Relaxed structures: Sr2HfRuO6

The amount of F in Sr2HfRuO6 was varied, by putting it in place of one O atom (6-fold site) in cells of 40 and 10 atoms. In each cell the atoms and the lattice relaxed.

F substituting for O (6-fold site) in Sr2HfRuO6 (I4/m), 4.17% F, spin-polarized, relaxed in LDA (Quantum ESPRESSO):
{"group": "I4", "cell": {"a": 7.87, "c": 16.01}, "sites": [["F", "2a", 0, 0, 0.1243], ["Hf", "2a", 0, 0, 0.2571], ["Hf", "2a", 0, 0, 0.7504], ["Hf", "4b", 0, 0.5, 0.4999], ["O", "2a", 0, 0, 0.3785], ["O", "2a", 0, 0, 0.6237], ["O", "2a", 0, 0, 0.8765], ["O", "4b", 0, 0.5, 0.1268], ["O", "4b", 0, 0.5, 0.3724], ["O", "8c", 0.0409, 0.7454, 0.7499], ["O", "8c", 0.0422, 0.7473, 0.2478], ["O", "8c", 0.0433, 0.2454, 0.5003], ["O", "8c", 0.0443, 0.245, 0.0001], ["Ru", "2a", 0, 0, 0.5007], ["Ru", "2a", 0, 0, 0.9959], ["Ru", "4b", 0, 0.5, 0.2495], ["Sr", "8c", 0.2435, 0.7551, 0.6253], ["Sr", "8c", 0.248, 0.2487, 0.8754]]}

F substituting for O (6-fold site) in Sr2HfRuO6 (I4/m), 16.7% F, spin-polarized, relaxed in LDA (Quantum ESPRESSO):
10
Lattice="0 -5.5857 0 -5.5857 0 0 -2.7928 2.7928 -4.0441" pbc="T T T"
Hf -5.586 0 -3.921
Sr -5.586 -2.793 -1.977
F -2.793 -2.793 -2.028
O -5.586 0 -1.987
Sr -2.793 0 -1.977
Ru -5.586 0 -0.06
O -3.958 -4.438 -0.045
O -1.148 -3.958 -0.045
O -4.438 -1.628 -0.045
O -1.628 -1.148 -0.045
